Orthorhombic Ti2RhNiAg2Al2 from first principles

Ti2RhNiAg2Al2 was built from Ti2RhNiCu2Al2 (P-4m2) by replacing Cu by Ag, then rearranging the Al and Ti atoms into a pattern of space group F222.

Method
We optimised the atoms and lattice with plane-wave r2SCAN in our DFT code, keeping the symmetry. We then ran the hybrid HSE06 (our DFT code) on the result. For comparison we relaxed it with PBEsol (our DFT code) and the machine-learned potential PET-OMat-S.

Computing times, on virtual CPUs of a shared AMD EPYC server
Method | k-points | One run
r2SCAN (our DFT code) | 5×5×5 | 1.8 min on 1 CPU
r2SCAN (VASP) | 5×5×5 | not given
PBEsol (our DFT code) | 5×5×5 | 66 s on 1 CPU
r2SCAN (our DFT code, second run) | 5×5×5 | 79 s on 1 CPU
HSE06 (our DFT code) | 5×5×5 | 92 s on 8 CPUs
PET-OMat-S | n/a | under 1 s on 1 CPU
One run is the wall time to compute the 16-atom cell from scratch, at fixed geometry with those k-points, plus any analysis of its bands, orbitals and charges, which differs between methods.

The properties listed below are for a state with no moment on Ni. HSE06 tends to make a metal's bands too wide and its moments too large, so a GGA is often nearer to measurement. The density of states is a broadened average over interpolated bands, and can be 20% or more from the value at the Fermi level itself.

Structure
The crystal is orthorhombic (F222). Its primitive cell in extended XYZ format, in Å:
16
Lattice="-4.423 4.3057 0 -4.423 -4.3057 0 4.423 0 6.3586" pbc="T T T"
Al 0 2.153 4.998
Al -6.634 0 1.732
Al -4.423 -2.153 1.36
Al -2.211 0 4.627
Ti 0 -2.153 4.696
Ti -2.211 0 1.517
Ti -4.423 2.153 1.663
Ti 2.211 0 4.842
Ni -0.223 0 0
Ni -4.2 0 0
Ag -6.634 1.935 0
Ag -6.634 -1.935 0
Ag 0 0.279 3.179
Ag -4.423 -0.279 3.179
Rh -2.039 -2.153 3.179
Rh -2.384 2.153 3.179

Stability
At 0 K, PET-OMat-S finds a vibration that is very soft or unstable. In r2SCAN another ordering, of space group P-4m2, lies 86 meV/atom lower.

Properties
Method | Formation energy (eV/atom) | Volume per atom (Å³) | Bulk modulus (GPa) | Density of states within 0.4 eV of E_F (states/eV per atom)
r2SCAN | −0.303 | 15.14 | n/a | 0.62
HSE06 | n/a | n/a | n/a | 0.43
PBEsol | −0.320 | 14.88 | n/a | 0.71
PET-OMat-S | −0.307 | 15.47 | 114 | n/a

It has no band gap in r2SCAN. It has none in HSE06 either.